SnPb4Ge5 (I-4m2)

This crystal was modelled from SnSi4Ge5 (I-4m2; itself made from SiGe by substitution) by replacing Si by Pb.

VASP relaxed the cell in PBE, with PBE PAW potentials (Ge_d, Sn_d, Pb_d), a 500 eV cutoff, Gaussian smearing of 0.1 eV. A copy was also relaxed with the machine-learned potential SevenNet-0 and SCAN (VASP).

Computing times, on virtual CPUs of a shared server
Method | k-points | One run
PBE (VASP) | 7×7×7 | 2 min on 6 CPUs
SCAN (VASP) | 7×7×7 | 3.2 min on 4 CPUs
SevenNet-0 | n/a | under 1 s on 1 CPU
One run is the wall time to compute the 10-atom cell from scratch, at fixed geometry with those k-points, plus any analysis of its bands, orbitals and charges, which differs between methods.

The density of states is a broadened average over interpolated bands, and can be 20% or more from the value at the Fermi level itself.

Method | Formation energy (eV/atom) | Volume per atom (Å³) | Bulk modulus (GPa) | Density of states at E_F (states/eV per atom)
PBE | 0.212 | 32.76 | n/a | 0.19
SevenNet-0 | 0.232 | 33.09 | 42 | n/a
SCAN | 0.181 | 31.19 | n/a | 0.16

It has no band gap in PBE, and the states at the Fermi level are mainly Ge p and Pb p.

At 0 K, SevenNet-0 finds no imaginary vibration in a supercell of 40 atoms. In PBE it is unstable against its elements.

{"space_group": "I-4m2 (No. 119)", "abc_angstrom": [4.524, 4.524, 32.017], "angles": [90, 90, 90], "sites": [["Pb", "4e", 0, 0, 0.4019], ["Pb", "4e", 0, 0, 0.1993], ["Ge", "4f", 0, 0.5, 0.0474], ["Ge", "4f", 0.5, 0, 0.1486], ["Ge", "2c", 0, 0.5, 0.25], ["Sn", "2a", 0, 0, 0]]}